Relaxed structures: TiMoN2

In TiMoN2, one Ti atom in 9 was replaced by Sn, W or Bi. All runs used one cell of 36 atoms, in which the atoms and the lattice relaxed.

TiMoN2 (P-6m2), relaxed in PBEsol (VASP):
{"group": "P-6m2", "cell": {"a": 2.868, "c": 5.348}, "sites": [["Mo", "1e", "2/3", "1/3", 0], ["N", "2g", 0, 0, 0.2487], ["Ti", "1d", "1/3", "2/3", 0.5]]}

TiMoN2 (P-6m2), relaxed in r2SCAN+rVV10 (VASP):
{"group": "P-6m2", "cell": {"a": 2.875, "c": 5.423}, "sites": [["Mo", "1f", "2/3", "1/3", 0.5], ["N", "2g", 0, 0, 0.2538], ["Ti", "1c", "1/3", "2/3", 0]]}

Sn substituting for Ti in TiMoN2 (P-6m2), 1 in 9, relaxed in PBEsol (VASP):
{"group": "R3m", "cell": {"a": 8.624, "c": 16.403}, "sites": [["Mo", "9b", 0.2183, 0.1092, 0.2258], ["Mo", "9b", 0.2206, 0.1103, 0.8881], ["Mo", "9b", 0.2216, 0.4432, 0.2192], ["N", "9b", 0.0964, 0.5482, 0.4796], ["N", "9b", 0.1024, 0.5512, 0.2971], ["N", "9b", 0.1063, 0.5532, 0.9719], ["N", "9b", 0.1093, 0.5546, 0.1384], ["N", "9b", 0.1101, 0.2202, 0.1409], ["N", "9b", 0.1106, 0.2213, 0.9721], ["Sn", "3a", 0, 0, 0.7214], ["Ti", "3a", 0, 0, 0.0567], ["Ti", "3a", 0, 0, 0.3887], ["Ti", "18c", 0.0004, 0.3352, 0.7223]]}

W substituting for Ti in TiMoN2 (P-6m2), 1 in 9, relaxed in PBEsol (VASP):
{"group": "R3m", "cell": {"a": 8.612, "c": 16.088}, "sites": [["Mo", "9b", 0.2215, 0.443, 0.2213], ["Mo", "9b", 0.2216, 0.1108, 0.2224], ["Mo", "9b", 0.2218, 0.4436, 0.5562], ["N", "9b", 0.11, 0.2199, 0.8058], ["N", "9b", 0.11, 0.22, 0.6388], ["N", "9b", 0.1105, 0.5553, 0.6381], ["N", "9b", 0.1109, 0.2218, 0.3049], ["N", "9b", 0.111, 0.5555, 0.8061], ["N", "9b", 0.1111, 0.2221, 0.4729], ["Ti", "3a", 0, 0, 0.0555], ["Ti", "3a", 0, 0, 0.3887], ["Ti", "18c", 0.0006, 0.3337, 0.3889], ["W", "3a", 0, 0, 0.7222]]}

Bi substituting for Ti in TiMoN2 (P-6m2), 1 in 9, relaxed in PBEsol (VASP):
{"group": "R3m", "cell": {"a": 8.652, "c": 16.47}, "sites": [["Bi", "3a", 0, 0, 0.7218], ["Mo", "9b", 0.217, 0.1085, 0.2268], ["Mo", "9b", 0.2207, 0.1103, 0.8871], ["Mo", "9b", 0.2212, 0.4425, 0.2191], ["N", "9b", 0.0886, 0.5443, 0.4809], ["N", "9b", 0.0965, 0.5483, 0.2953], ["N", "9b", 0.1062, 0.5531, 0.9723], ["N", "9b", 0.1097, 0.5549, 0.1384], ["N", "9b", 0.11, 0.22, 0.1414], ["N", "9b", 0.1102, 0.2204, 0.9716], ["Ti", "3a", 0, 0, 0.0569], ["Ti", "3a", 0, 0, 0.389], ["Ti", "18c", 0.0032, 0.3334, 0.0557]]}

Bi substituting for Ti in TiMoN2 (P-6m2), 1 in 9, relaxed in r2SCAN+rVV10 (VASP):
{"group": "R3m", "cell": {"a": 8.662, "c": 16.74}, "sites": [["Bi", "3a", 0, 0, 0.7216], ["Mo", "9b", 0.2179, 0.109, 0.2264], ["Mo", "9b", 0.221, 0.1105, 0.8877], ["Mo", "9b", 0.2213, 0.4427, 0.2188], ["N", "9b", 0.0918, 0.5459, 0.4822], ["N", "9b", 0.0988, 0.5494, 0.2941], ["N", "9b", 0.1064, 0.5532, 0.9711], ["N", "9b", 0.1092, 0.5546, 0.1393], ["N", "9b", 0.11, 0.2201, 0.1426], ["N", "9b", 0.1106, 0.2212, 0.9708], ["Ti", "3a", 0, 0, 0.0568], ["Ti", "3a", 0, 0, 0.3886], ["Ti", "18c", 0.0008, 0.3372, 0.7223]]}
